Relaxed structures: Sn2Si6C7Ge

In Sn2Si6C7Ge, every Sn atom was replaced by Hf or Pb. Each began in the structure of Sn2Si6C7Ge, and the atoms and the lattice relaxed within its symmetry.

Pb2Si6C7Ge (P3m1), held on the lattice of Sn2Si6C7Ge, relaxed in PBEsol (VASP):
{"group": "P3m1", "cell": {"a": 3.257, "c": 22.13}, "sites": [["C", "1a", 0, 0, 0.3838], ["C", "1b", "1/3", "2/3", 0.1655], ["C", "1b", "1/3", "2/3", 0.6047], ["C", "1c", "2/3", "1/3", 0.0221], ["C", "1c", "2/3", "1/3", 0.2739], ["C", "1c", "2/3", "1/3", 0.4947], ["C", "1c", "2/3", "1/3", 0.7145], ["Ge", "1a", 0, 0, 0.8558], ["Pb", "1a", 0, 0, 0.9762], ["Pb", "1c", "2/3", "1/3", 0.1203], ["Si", "1a", 0, 0, 0.4683], ["Si", "1b", "1/3", "2/3", 0.2479], ["Si", "1b", "1/3", "2/3", 0.6892], ["Si", "1c", "2/3", "1/3", 0.3579], ["Si", "1c", "2/3", "1/3", 0.5788], ["Si", "1c", "2/3", "1/3", 0.7985]]}
